Relaxed structures: Hf2TaNbN4

In Hf2TaNbN4, a fraction x of the Ta atoms was replaced by V. Every composition used one cell of 16 atoms with 2 of these sites, and the atoms and the lattice relaxed.

Hf2TaNbN4 (Pmm2), relaxed in r2SCAN (VASP):
{"group": "Pmm2", "cell": {"a": 3.045, "b": 5.515, "c": 5.292}, "sites": [["Hf", "1b", 0, 0.5, 0.663], ["Hf", "1c", 0.5, 0, 0.8349], ["N", "2g", 0, 0.2531, 0.0024], ["N", "2h", 0.5, 0.2518, 0.4972], ["Nb", "1a", 0, 0, 0.3346], ["Ta", "1d", 0.5, 0.5, 0.1682]]}

Hf4TaVNb2N8 (Fmm2), relaxed in r2SCAN (VASP):
{"group": "Fmm2", "cell": {"a": 6.067, "b": 10.934, "c": 10.52}, "sites": [["Hf", "8c", 0, 0.2478, 0.4186], ["Hf", "8d", 0.247, 0, 0.8317], ["N", "8c", 0, 0.1232, 0.2484], ["N", "8c", 0, 0.1238, 0.7478], ["N", "16e", 0.2498, 0.1224, 0.0018], ["Nb", "8b", 0.25, 0.25, 0.1669], ["Ta", "4a", 0, 0, 0.0815], ["V", "4a", 0, 0, 0.5844]]}

Hf2VNbN4 (Pmm2), relaxed in PBEsol (VASP):
{"group": "Pmm2", "cell": {"a": 2.998, "b": 5.359, "c": 5.176}, "sites": [["Hf", "1b", 0, 0.5, 0.6642], ["Hf", "1c", 0.5, 0, 0.8388], ["N", "2g", 0, 0.2583, 0.0097], ["N", "2h", 0.5, 0.2522, 0.4908], ["Nb", "1a", 0, 0, 0.3324], ["V", "1d", 0.5, 0.5, 0.1636]]}

Hf2VNbN4 (Pmm2), relaxed in r2SCAN (VASP):
{"group": "Pmm2", "cell": {"a": 3.02, "b": 5.422, "c": 5.218}, "sites": [["Hf", "1a", 0, 0, 0.8399], ["Hf", "1d", 0.5, 0.5, 0.6642], ["N", "2g", 0, 0.2538, 0.4953], ["N", "2h", 0.5, 0.2579, 0.0054], ["Nb", "1c", 0.5, 0, 0.3327], ["V", "1b", 0, 0.5, 0.1618]]}
